Relaxed structures: Rb3SbF6

In Rb3SbF6, one Sb atom in 4 was replaced by Zn, Sn or Hf. All runs used one cell of 40 atoms, in which the atoms and the lattice relaxed.

Zn substituting for Sb in Rb3SbF6 (R3), 1 in 4, spin-polarized, relaxed in PBEsol:
{"group": "R3", "cell": {"a": 13.231, "c": 15.819}, "sites": [["F", "9b", 0.001, 0.836, 0.6039], ["F", "9b", 0.0083, 0.8017, 0.9651], ["F", "9b", 0.0435, 0.2394, 0.4908], ["F", "9b", 0.0487, 0.3698, 0.6454], ["F", "9b", 0.0542, 0.7152, 0.4797], ["F", "9b", 0.0608, 0.146, 0.1748], ["F", "9b", 0.1461, 0.0836, 0.3227], ["F", "9b", 0.1897, 0.4732, 0.503], ["Rb", "3a", 0, 0, 0.0245], ["Rb", "3a", 0, 0, 0.4785], ["Rb", "3a", 0, 0, 0.7269], ["Rb", "9b", 0.0411, 0.5151, 0.9937], ["Rb", "9b", 0.1632, 0.8259, 0.088], ["Rb", "9b", 0.1687, 0.3599, 0.8516], ["Sb", "9b", 0.1613, 0.8228, 0.5743], ["Zn", "3a", 0, 0, 0.2487]]}

Zn substituting for Sb in Rb3SbF6 (R3), 1 in 4, spin-polarized, relaxed in r2SCAN:
{"group": "R3", "cell": {"a": 13.241, "c": 15.534}, "sites": [["F", "9b", 0.0139, 0.7981, 0.9651], ["F", "9b", 0.047, 0.2598, 0.494], ["F", "9b", 0.0602, 0.3771, 0.6559], ["F", "9b", 0.0661, 0.1458, 0.1712], ["F", "9b", 0.0692, 0.7176, 0.4766], ["F", "9b", 0.1454, 0.0797, 0.3205], ["F", "9b", 0.1727, 0.1583, 0.5869], ["F", "9b", 0.1814, 0.0481, 0.8535], ["Rb", "3a", 0, 0, 0.0125], ["Rb", "3a", 0, 0, 0.474], ["Rb", "3a", 0, 0, 0.7225], ["Rb", "9b", 0.043, 0.5112, 0.9914], ["Rb", "9b", 0.1603, 0.8145, 0.0948], ["Rb", "9b", 0.1629, 0.361, 0.8459], ["Sb", "9b", 0.1602, 0.8179, 0.5791], ["Zn", "3a", 0, 0, 0.2442]]}

Sn substituting for Sb in Rb3SbF6 (R3), 1 in 4, spin-polarized, relaxed in PBEsol:
{"group": "R3", "cell": {"a": 13.523, "c": 15.778}, "sites": [["F", "9b", 0.0039, 0.3083, 0.965], ["F", "9b", 0.0101, 0.8063, 0.965], ["F", "9b", 0.0173, 0.6265, 0.1606], ["F", "9b", 0.0196, 0.8597, 0.6252], ["F", "9b", 0.0231, 0.1328, 0.1581], ["F", "9b", 0.0453, 0.231, 0.4934], ["F", "9b", 0.1543, 0.1214, 0.3092], ["F", "9b", 0.1904, 0.4607, 0.4954], ["Rb", "3a", 0, 0, 0.0056], ["Rb", "3a", 0, 0, 0.5031], ["Rb", "3a", 0, 0, 0.7422], ["Rb", "9b", 0.0051, 0.5031, 0.0063], ["Rb", "9b", 0.1637, 0.335, 0.8464], ["Rb", "9b", 0.1655, 0.3358, 0.083], ["Sb", "9b", 0.1639, 0.8303, 0.5807], ["Sn", "3a", 0, 0, 0.2418]]}

Sn substituting for Sb in Rb3SbF6 (R3), 1 in 4, spin-polarized, relaxed in r2SCAN:
{"group": "R3", "cell": {"a": 13.615, "c": 15.336}, "sites": [["F", "9b", 0.0064, 0.3067, 0.966], ["F", "9b", 0.0108, 0.8566, 0.619], ["F", "9b", 0.0116, 0.8071, 0.9637], ["F", "9b", 0.0151, 0.6217, 0.1619], ["F", "9b", 0.0258, 0.129, 0.1612], ["F", "9b", 0.0479, 0.2356, 0.4966], ["F", "9b", 0.1623, 0.1265, 0.3042], ["F", "9b", 0.192, 0.4591, 0.5012], ["Rb", "3a", 0, 0, 0.0004], ["Rb", "3a", 0, 0, 0.4967], ["Rb", "3a", 0, 0, 0.7414], ["Rb", "9b", 0.0069, 0.5017, 0.0028], ["Rb", "9b", 0.1633, 0.3363, 0.8415], ["Rb", "9b", 0.1673, 0.336, 0.0872], ["Sb", "9b", 0.0002, 0.5045, 0.2521], ["Sn", "3a", 0, 0, 0.2469]]}

Hf substituting for Sb in Rb3SbF6 (R3), 1 in 4, spin-polarized, relaxed in PBEsol:
{"group": "R3", "cell": {"a": 13.533, "c": 15.879}, "sites": [["F", "9b", 0.0081, 0.3207, 0.9564], ["F", "9b", 0.0152, 0.8086, 0.9655], ["F", "9b", 0.0184, 0.1271, 0.1624], ["F", "9b", 0.0249, 0.6359, 0.166], ["F", "9b", 0.0324, 0.8687, 0.632], ["F", "9b", 0.0459, 0.2278, 0.4918], ["F", "9b", 0.1323, 0.1092, 0.3096], ["F", "9b", 0.1951, 0.4652, 0.4942], ["Hf", "3a", 0, 0, 0.2383], ["Rb", "3a", 0, 0, 0.5093], ["Rb", "3a", 0, 0, 0.7452], ["Rb", "3a", 0, 0, 0.9944], ["Rb", "9b", 0.0098, 0.503, 0.5068], ["Rb", "9b", 0.1604, 0.3364, 0.0802], ["Rb", "9b", 0.1616, 0.8253, 0.3437], ["Sb", "9b", 0.1659, 0.8324, 0.5818]]}
